Relaxed structures: BaPdAg2

Films of BaPdAg2 were cut with (10-10) or (11-20) faces. Each has the bulk's composition, and bare surfaces. Indices refer to the conventional cell of the ordered crystal (R-3m). The in-plane lattice was held at the bulk's, and all atoms relaxed.

BaPdAg2 (R-3m), relaxed in LDA (SIESTA):
{"group": "R-3m", "cell": {"a": 4.568, "c": 16.037}, "sites": [["Ag", "6c", 0, 0, 0.198], ["Ba", "3a", 0, 0, 0], ["Pd", "3b", 0, 0, 0.5]]}

The (10-10) surface of BaPdAg2 (R-3m), 8.0 Å film, relaxed in r2SCAN (VASP):
24
Lattice="16.4524 0 0 0 4.6833 0 0 0 19.6829" pbc="T T F"
Ag 9.468 2.342 5.334
Ag 8.65 0 6.469
Ag 3.037 2.342 6.587
Ba 6.129 2.342 7.196
Ba 11.561 0 7.825
Pd 13.856 2.342 7.802
Pd 3.547 0 7.95
Pd 9.059 2.342 7.989
Ba 0.353 2.342 8.37
Ag 8.311 0 9.221
Ag 14.375 0 9.258
Ag 3.474 2.342 9.404
Ag 2.01 0 10.279
Ag 7.561 2.342 10.425
Ag 13.626 2.342 10.462
Ba 5.131 0 11.313
Pd 12.878 0 11.694
Pd 1.938 2.342 11.733
Pd 8.08 0 11.881
Ba 10.376 2.342 11.857
Ba 15.807 0 12.487
Ag 2.448 0 13.096
Ag 13.287 2.342 13.214
Ag 12.469 0 14.349

The (10-10) surface of BaPdAg2 (R-3m), 8.0 Å film, relaxed in PBEsol (GPAW):
24
Lattice="16.2616 0 0 0 4.6301 0 0 0 19.6829" pbc="T T F"
Ag 9.365 2.315 5.356
Ag 8.549 0 6.48
Ag 2.977 2.315 6.618
Ba 6.048 2.315 7.209
Pd 13.646 2.315 7.841
Ba 11.402 0 7.875
Pd 3.498 0 7.962
Pd 8.964 2.315 7.993
Ba 0.342 2.315 8.428
Ag 8.177 0 9.198
Ag 14.212 0 9.279
Ag 3.429 2.315 9.403
Ag 1.992 0 10.28
Ag 7.471 2.315 10.404
Ag 13.505 2.315 10.485
Ba 5.079 0 11.255
Pd 12.718 0 11.69
Pd 1.922 2.315 11.721
Pd 8.036 0 11.841
Ba 10.28 2.315 11.808
Ba 15.635 0 12.474
Ag 2.444 0 13.065
Ag 13.133 2.315 13.203
Ag 12.318 0 14.326

The (10-10) surface of BaPdAg2 (R-3m), 8.0 Å film, relaxed in LDA (SIESTA):
24
Lattice="16.0365 0 0 0 4.5678 0 0 0 19.6829" pbc="T T F"
Ag 9.504 2.284 5.707
Ag 8.511 0 6.708
Ag 3.089 2.284 6.689
Ba 6.073 2.284 7.346
Pd 13.558 2.284 7.706
Pd 3.529 0 8.025
Ba 11.316 0 8.068
Ba 0.427 2.284 8.305
Pd 8.906 2.284 8.271
Ag 14.205 0 9.131
Ag 8.024 0 9.377
Ag 3.447 2.284 9.473
Ag 1.898 0 10.21
Ag 13.358 2.284 10.306
Ag 7.177 2.284 10.552
Ba 4.919 0 11.378
Pd 12.476 0 11.412
Ba 10.066 2.284 11.615
Pd 1.817 2.284 11.658
Pd 7.824 0 11.977
Ba 15.309 0 12.337
Ag 2.256 0 12.994
Ag 12.871 2.284 12.975
Ag 11.877 0 13.976

The (11-20) surface of BaPdAg2 (R-3m), 9.3 Å film, relaxed in LDA (SIESTA):
16
Lattice="7.5096 0.0015 0 -1.9539 5.6313 0 0 0 19.9451" pbc="T T F"
Ag 5.051 0.612 6.542
Ag 0.505 5.02 6.542
Ba 2.778 2.816 6.634
Pd -0.977 2.816 6.666
Ba 0 0 8.712
Pd 3.755 0.001 8.779
Ag 5.221 2.259 8.883
Ag 0.335 3.373 8.883
Ag 5.067 0.559 11.062
Ag 0.489 5.074 11.062
Pd -0.977 2.816 11.166
Ba 2.778 2.816 11.233
Ba 0 0 13.311
Pd 3.755 0.001 13.279
Ag 5.237 2.205 13.403
Ag 0.319 3.427 13.403
